PtGe2 (Fm-3m)

The starting structure is that of NiSi2 (Fm-3m), with Si replaced by Ge and Ni replaced by Pt.

PBEsol: plane-wave DFT (VASP), gave the structure
PET-OMAD-S: machine-learned potential, relaxed for itself
LDA: plane-wave DFT (GPAW), relaxed for itself

Computing times, on virtual CPUs of a shared Intel Xeon server
Method | k-points | One run
PBEsol (VASP) | 11×11×11 | not given
LDA (GPAW) | 11×11×11 | 45 s on 2 CPUs
rSCAN (VASP) | 11×11×11 | not given
PET-OMAD-S | n/a | under 1 s on 1 CPU
One run is the wall time to compute the 3-atom cell from scratch, at fixed geometry with those k-points, plus any analysis of its bands, orbitals and charges, which differs between methods.

PBEsol: This metal's shear constants change too much with the k-mesh or smearing to give. The thermal expansion is from quasi-harmonic theory to first order, for the perfect crystal. Against 85 measured crystals, PBEsol's mean coefficient was typically 8% off in insulators and 12% in metals, mostly too low, and one time in ten a quarter off or more. The phonons were computed in supercells, with k-meshes of their own and a smearing of 0.3 eV. The learned potential's expansion is only a rough guide: typically 10% off PBEsol's, and at times a third or more. A metal's electrons add a small part, which the learned potential leaves out. The heat capacity is that of harmonic phonons and any free electrons at the static lattice, with the work of expansion. Against 97 measured crystals, PBEsol's heat capacity was typically 1.5% off, and one time in ten 5% or more.

The crystal is cubic (Fm-3m). Its primitive cell in POSCAR format:
PtGe2
1.0
0 2.9988 2.9988
2.9988 0 2.9988
2.9988 2.9988 0
Ge Pt
2 1
Direct
0.25 0.25 0.25
0.75 0.75 0.75
0 0 0

Method | Formation energy (eV/atom) | Volume per atom (Å³) | Mean linear thermal expansion coefficient at 300 K (10⁻⁶/K) | Heat capacity at constant pressure at 300 K (J/(K·mol of atoms))
PBEsol | −0.351 | 17.98 | 11.3 | 24.7
PET-OMAD-S | −0.361 | 17.97 | 12.8 | 24.6
LDA | −0.348 | 17.58 | n/a | n/a

It has no band gap in PBEsol, and the states at the Fermi level are mainly Ge p and Pt d.

At 0 K, PBEsol finds no imaginary vibration at the zone centre.